AgZnGaSe3 (Cm)

The starting structure is a calculated one, made by putting other elements into a structure from the Materials Project or the Crystallography Open Database and relaxing it with the learned potential PET-OMat.

How was it computed?
Structure relaxed by HSE06 in our DFT code. Also run on that structure: r2SCAN+SOC (our DFT code). Relaxed separately: r2SCAN (our DFT code).

Computing times, on virtual CPUs of a shared AMD EPYC server
Method | k-points | One run
HSE06 (our DFT code) | 9×7×9 | 80 s on 12 CPUs
HSE06 (VASP) | 4×3×4 | not given
r2SCAN (our DFT code) | 9×7×9 | 1.7 min on 2 CPUs
OFR2 (VASP) | 9×7×9 | not given
r2SCAN+SOC (our DFT code) | 9×7×9 | 2.4 min on 4 CPUs
N12-SX (VASP) | 5×4×5 | not given
One run is the wall time to compute the 6-atom cell from scratch, at fixed geometry with those k-points, plus any analysis of its bands, orbitals and charges, which differs between methods. Semilocal runs correct the energies, forces and stresses of HSE06 (VASP) for a coarse k-mesh, and a single run's time leaves them out.

Where are the atoms?
{"space_group": "Cm (No. 8)", "abc_angstrom": [13.622, 4.028, 5.951], "angles": [90, 115.83, 90], "sites": [["Zn", "2a", 0.3326, 0, 0.3244], ["Ga", "2a", 0.6643, 0, 0.6742], ["Se", "2a", 0.1758, 0, 0.4418], ["Se", "2a", 0.4988, 0, 0.7127], ["Se", "2a", 0.8214, 0, 0.0758], ["Ag", "2a", 0.0006, 0, 0.0033]]}

What is known of its stability?
At 0 K, the machine-learned potential SevenNet-0 finds no imaginary vibration in a supercell of 24 atoms.

What does the calculation predict?
Property | Method and value
Band gap (eV) | HSE06 gives 1.06, r2SCAN gives 0.54, r2SCAN+SOC gives 0.50
Formation energy (eV/atom) | HSE06 gives −0.657, r2SCAN gives −0.623
Volume per atom (Å³) | HSE06 gives 24.49, r2SCAN gives 24.17

In HSE06 the gap is nearly direct; the valence edge is mainly Se p and Ag d; the conduction edge is mainly Se s and Ga s. Local-orbital PBEsol+D3(BJ) in the program GPAW disagrees on the band gap, giving 0.00 eV. OptB86b-vdW in the program VASP disagrees on the band gap, giving 0.00 eV.